Crystal record: CeNi4Ge (Cmmm)

CeNi4Ge was modelled from CeNi4Si (Cmmm) by replacing Si by Ge.

How was it computed?
The geometry is from PBE (GPAW, 600 eV cutoff) under symmetry constraints. Values from the machine-learned potential MACE-MPA-0 follow a separate relaxation.

Computing times, on virtual CPUs of a shared server
Method | k-points | One run
PBE (GPAW) | 8×8×9 | 2.7 min on 8 CPUs
rSCAN (VASP) | 8×8×9 | not given
MACE-MPA-0 | n/a | under 1 s on 1 CPU
One run is the wall time to compute the 6-atom cell from scratch, at fixed geometry with those k-points, plus any analysis of its bands, orbitals and charges, which differs between methods.

The density of states is a broadened average over interpolated bands, and can be 20% or more from the value at the Fermi level itself. The orbitals' densities at the program's own Fermi level add up to more than the PBE density of states. Two such values in three are over 10% too low, and some by half. The properties listed below are for a state with no moment on Ni.

Where are the atoms?
The crystal is orthorhombic (Cmmm). Its primitive cell in fractional coordinates:
a, b, c = 4.883, 4.883, 4.083 Å; α, β, γ = 90°, 90°, 117.61°
Ge 0.5 0.5 0.5
Ni 0.3309 0.6691 0
Ni 0.6691 0.3309 0
Ni 0.5 0 0.5
Ni 0 0.5 0.5
Ce 0 0 0

What is known of its stability?
At 0 K, MACE-MPA-0 finds no imaginary vibration in a supercell of 48 atoms.

What does the calculation predict?
Property | PBE | MACE-MPA-0
Formation energy (eV/atom) | −0.493 | −0.491
Volume per atom (Å³) | 14.38 | 14.26
Bulk modulus (GPa) | n/a | 151
Density of states at E_F (states/eV per atom) | 1.14 | n/a

It has no band gap in PBE, and the states at the Fermi level are mainly Ce f and Ni d.